Relaxed structures: AlBN2

Superlattices of AlBN2 and InBN2 were built with (0001) interfaces. Each has n planes of Al and then n of In, and n was varied. Each stands free: its atoms and lattice relaxed, so the two kinds of layer share one in-plane lattice. The two pure crystals are given unstrained, in the same structure.

AlInB2N4 (P3m1), 2 + 2 superlattice, unstable to distortion according to a learned potential, relaxed in PBEsol (VASP):
{"group": "P3m1", "cell": {"a": 2.936, "c": 19.781}, "sites": [["Al", "1b", "1/3", "2/3", 0.7581], ["Al", "1b", "1/3", "2/3", 0.9923], ["B", "1a", 0, 0, 0.1141], ["B", "1a", 0, 0, 0.3795], ["B", "1a", 0, 0, 0.6457], ["B", "1a", 0, 0, 0.8803], ["In", "1b", "1/3", "2/3", 0.2456], ["In", "1b", "1/3", "2/3", 0.5113], ["N", "1a", 0, 0, 0.1886], ["N", "1a", 0, 0, 0.4543], ["N", "1a", 0, 0, 0.7216], ["N", "1a", 0, 0, 0.9558], ["N", "1b", "1/3", "2/3", 0.0868], ["N", "1b", "1/3", "2/3", 0.3538], ["N", "1b", "1/3", "2/3", 0.6196], ["N", "1b", "1/3", "2/3", 0.8526]]}

AlInB2N4 (P3m1), 3 + 3 superlattice, unstable to distortion according to a learned potential, relaxed in PBEsol (VASP):
{"group": "P3m1", "cell": {"a": 2.934, "c": 29.692}, "sites": [["Al", "1b", "1/3", "2/3", 0.6775], ["Al", "1b", "1/3", "2/3", 0.8333], ["Al", "1b", "1/3", "2/3", 0.9892], ["B", "1a", 0, 0, 0.0705], ["B", "1a", 0, 0, 0.2478], ["B", "1a", 0, 0, 0.425], ["B", "1a", 0, 0, 0.6027], ["B", "1a", 0, 0, 0.7588], ["B", "1a", 0, 0, 0.9147], ["In", "1b", "1/3", "2/3", 0.1586], ["In", "1b", "1/3", "2/3", 0.3357], ["In", "1b", "1/3", "2/3", 0.5129], ["N", "1a", 0, 0, 0.1202], ["N", "1a", 0, 0, 0.2973], ["N", "1a", 0, 0, 0.4746], ["N", "1a", 0, 0, 0.6534], ["N", "1a", 0, 0, 0.8093], ["N", "1a", 0, 0, 0.9652], ["N", "1b", "1/3", "2/3", 0.0524], ["N", "1b", "1/3", "2/3", 0.2304], ["N", "1b", "1/3", "2/3", 0.4077], ["N", "1b", "1/3", "2/3", 0.5855], ["N", "1b", "1/3", "2/3", 0.7406], ["N", "1b", "1/3", "2/3", 0.8964]]}
